Computed properties of V2SSeTe2 (P3m1)

V2SSeTe2 was derived from Mo2SSeTe2 (P3m1; itself made from MoSe2 by substitution) by replacing Mo by V.

Method
VASP relaxed the cell in PBE+D3(BJ), with PBE PAW potentials (S, V_sv, Se, Te), a 500 eV cutoff, Gaussian smearing of 0.1 eV.

Computing times, on virtual CPUs of a shared server
Method | k-points | One run
PBE+D3(BJ) (VASP) | 13×13×3 | 4.2 min on 2 CPUs
One run is the wall time to compute the 6-atom cell from scratch, at fixed geometry with those k-points, plus any analysis of its bands, orbitals and charges, which differs between methods.

The density of states is a broadened average over interpolated bands, and can be 20% or more from the value at the Fermi level itself. The formation energy's elemental references include the S8 molecule. Bulk V2SSeTe2 was computed with parallel spins. At its relaxed geometry under PBE+D3(BJ), one antiparallel start ends about 30 meV per magnetic atom higher, and no other order was tried.

Properties
Property | PBE+D3(BJ)
Formation energy (eV/atom) | −0.529
Spin moment per atom (μB) | 0.28
Volume per atom (Å³) | 20.44
Density of states at E_F (states/eV per atom) | 0.72

It has no band gap in PBE+D3(BJ), and the states at the Fermi level are mainly V d.

Structure
Trigonal, P3m1 (No. 156), with a = 3.331 Å, c = 12.762 Å
S 1b (1/3, 2/3, 0.3680)
Se 1b (1/3, 2/3, 0.1335)
V 1b (1/3, 2/3, 0.7462), 1a (0, 0, 0.2602)
Te 1a (0, 0, 0.8910), 1a (0, 0, 0.6011)